Relaxed structures: Ge3Si3N8

Biaxial strain was applied to Ge3Si3N8 in the (100) plane. Positive strain is tensile. The atoms and the rest of the lattice relaxed, so that the only stress is the imposed one.

Ge3Si3N8 (C2), -1% biaxial strain in the (100) plane, relaxed in PBEsol (VASP):
{"group": "C2", "cell": {"a": 9.373, "b": 6.572, "c": 6.511, "beta": 133.82}, "sites": [["Ge", "2a", 0, 0.8863, 0], ["Ge", "4c", 0.1207, 0.4975, 0.8718], ["N", "4c", 0.0367, 0.7235, 0.261], ["N", "4c", 0.0368, 0.2682, 0.3191], ["N", "4c", 0.2156, 0.9683, 0.7376], ["N", "4c", 0.2247, 0.0395, 0.2013], ["Si", "2b", 0, 0.1159, 0.5], ["Si", "4c", 0.2487, 0.7519, 0.6181]]}

Ge3Si3N8 (C2), -2% biaxial strain in the (100) plane, relaxed in PBEsol (VASP):
{"group": "C2", "cell": {"a": 9.381, "b": 6.505, "c": 6.445, "beta": 133.18}, "sites": [["Ge", "2a", 0, 0.8887, 0], ["Ge", "4c", 0.1207, 0.4974, 0.8722], ["N", "4c", 0.0368, 0.2675, 0.3174], ["N", "4c", 0.0368, 0.724, 0.2621], ["N", "4c", 0.2154, 0.9696, 0.7369], ["N", "4c", 0.225, 0.038, 0.2021], ["Si", "2b", 0, 0.1145, 0.5], ["Si", "4c", 0.2484, 0.7519, 0.6163]]}

Ge3Si3N8 (C2), -3% biaxial strain in the (100) plane, relaxed in PBEsol (VASP):
{"group": "C2", "cell": {"a": 9.392, "b": 6.439, "c": 6.379, "beta": 132.54}, "sites": [["Ge", "2a", 0, 0.8915, 0], ["Ge", "4c", 0.1207, 0.4973, 0.8725], ["N", "4c", 0.0366, 0.2666, 0.3153], ["N", "4c", 0.0367, 0.7247, 0.2632], ["N", "4c", 0.2153, 0.9712, 0.7363], ["N", "4c", 0.2255, 0.0362, 0.2034], ["Si", "2b", 0, 0.1128, 0.5], ["Si", "4c", 0.2482, 0.7519, 0.6142]]}

Ge3Si3N8 (C2), -3% biaxial strain in the (100) plane, other dimensions held, relaxed in PBEsol (VASP):
{"group": "C2", "cell": {"a": 9.231, "b": 6.439, "c": 6.379, "beta": 133.6}, "sites": [["Ge", "2a", 0, 0.8888, 0], ["Ge", "4c", 0.1202, 0.4972, 0.8715], ["N", "4c", 0.0327, 0.7278, 0.2609], ["N", "4c", 0.0332, 0.264, 0.3112], ["N", "4c", 0.2194, 0.9724, 0.7379], ["N", "4c", 0.2291, 0.035, 0.2099], ["Si", "2b", 0, 0.1143, 0.5], ["Si", "4c", 0.2487, 0.7521, 0.6168]]}
